AgCo4Sn (F-43m)

This crystal was modelled from AgCu4Sn (F-43m) by replacing Cu by Co.

How was it computed?
Structure relaxed by PBEsol in our DFT code. Relaxed separately: the hybrid HSE06 (our DFT code) and the machine-learned potential MACE-MPA-0.

Computing times, on virtual CPUs of a shared AMD EPYC server
Method | k-points | One run
PBEsol (our DFT code) | 9×9×9 | 38 s on 1 CPU
r2SCAN (our DFT code) | 9×9×9 | 42 s on 1 CPU
TM (VASP) | 9×9×9 | not given
HSE06 (our DFT code) | 7×7×7 | 46 s on 8 CPUs
MACE-MPA-0 | n/a | under 1 s on 1 CPU
PBEsol+DMFT (w2dynamics) | 16×16×16 | not given
One run is the wall time to compute the 6-atom cell from scratch, at fixed geometry with those k-points, plus any analysis of its bands, orbitals and charges, which differs between methods. DMFT's k-points and times are for primitive cells, which can have fewer atoms, and one run covers its bands and all the iterations of its loop.

HSE06 tends to make a metal's bands too wide and its moments too large, so a GGA is often nearer to measurement. The density of states is a broadened average over interpolated bands, and can be 20% or more from the value at the Fermi level itself. Bulk AgCo4Sn was computed with parallel spins. At its relaxed geometry under PBEsol, the lower of two antiparallel starts ends about 45 meV per magnetic atom higher, and no other order was tried.

Where are the atoms?
The crystal is cubic (F-43m). Its primitive cell in POSCAR format:
AgCo4Sn
1.0
0 3.3994 3.3994
3.3994 0 3.3994
3.3994 3.3994 0
Co Ag Sn
4 1 1
Direct
0.3749 0.8753 0.3749
0.3749 0.3749 0.8753
0.3749 0.3749 0.3749
0.8753 0.3749 0.3749
0 0 0
0.75 0.75 0.75

What does the calculation predict?
Property | Method and value
Formation energy (eV/atom) | PBEsol gives 0.217, MACE-MPA-0 gives 0.191
Spin moment per atom (μB) | PBEsol gives 0.99, HSE06 gives 1.35
Volume per atom (Å³) | PBEsol gives 13.09, MACE-MPA-0 gives 13.57
Bulk modulus (GPa) | PBEsol gives 166, MACE-MPA-0 gives 144
Density of states at E_F (states/eV per atom) | PBEsol gives 1.42, HSE06 gives 0.56

It has no band gap in PBEsol, and the states at the Fermi level are mainly Co d. It has none in HSE06 either. Dynamical mean-field theory (PBEsol+DMFT in w2dynamics; U = 7.3 eV and J = 0.88 eV on Co d) describes the paramagnet at 600 K. Such results depend on U and J. The paramagnet is a Fermi liquid. It has a mass enhancement of 2.3 and unscreened d moments of up to 0.7 μB.

What is known of its stability?
At 0 K, PBEsol finds no imaginary vibration at the zone centre, though r2SCAN in our DFT code finds it unstable, with imaginary vibration at the zone centre (down to 208i cm⁻¹). In PBEsol it is unstable against its elements.